Computed properties of Bi4O4TeS (P4/nmm)

This crystal was modelled from Bi2O2Se (I4/mmm) by replacing Se by Te, then making a 2 + 2 superlattice of Te and S (001) planes.

We optimised the atoms and lattice with plane-wave PBE in VASP, keeping the symmetry. For comparison we relaxed it with the machine-learned potential MACE-MPA-0.

Computing times, on virtual CPUs of a shared server
Method | k-points | One run
PBE (VASP) | 8×8×1 | 3.3 min on 6 CPUs
SCAN (VASP) | 8×8×1 | 25 min on 8 CPUs
MACE-MPA-0 | n/a | under 1 s on 1 CPU
One run is the wall time to compute the 20-atom cell from scratch, at fixed geometry with those k-points, plus any analysis of its bands, orbitals and charges, which differs between methods.

The density of states is a broadened average over interpolated bands, and can be 20% or more from the value at the Fermi level itself. The formation energy's elemental references include the S8 molecule.

The crystal is tetragonal (P4/nmm). Its primitive cell in extended XYZ format, in Å:
20
Lattice="3.9434 0 0 0 3.9434 0 0 0 25.1576" pbc="T T T"
O 1.972 0 3.145
O 1.972 0 15.724
O 0 1.972 9.151
O 0 1.972 22.296
O 0 1.972 3.145
O 0 1.972 15.724
O 1.972 0 9.151
O 1.972 0 22.296
S 0 0 0.137
S 1.972 1.972 6.153
Te 0 0 12.442
Te 1.972 1.972 19.005
Bi 0 0 4.409
Bi 0 0 16.999
Bi 1.972 1.972 10.416
Bi 1.972 1.972 23.571
Bi 1.972 1.972 1.881
Bi 1.972 1.972 14.448
Bi 0 0 7.876
Bi 0 0 21.031

At 0 K, MACE-MPA-0 finds it unstable, with imaginary vibration at the zone centre (down to 73i cm⁻¹).

Method | Formation energy (eV/atom) | Volume per atom (Å³) | Density of states within 0.4 eV of E_F (states/eV per atom)
PBE | −0.921 | 19.56 | 0.05
MACE-MPA-0 | −1.060 | 19.28 | n/a

It has no band gap in PBE, and the states at the Fermi level are mainly Te p and Bi p.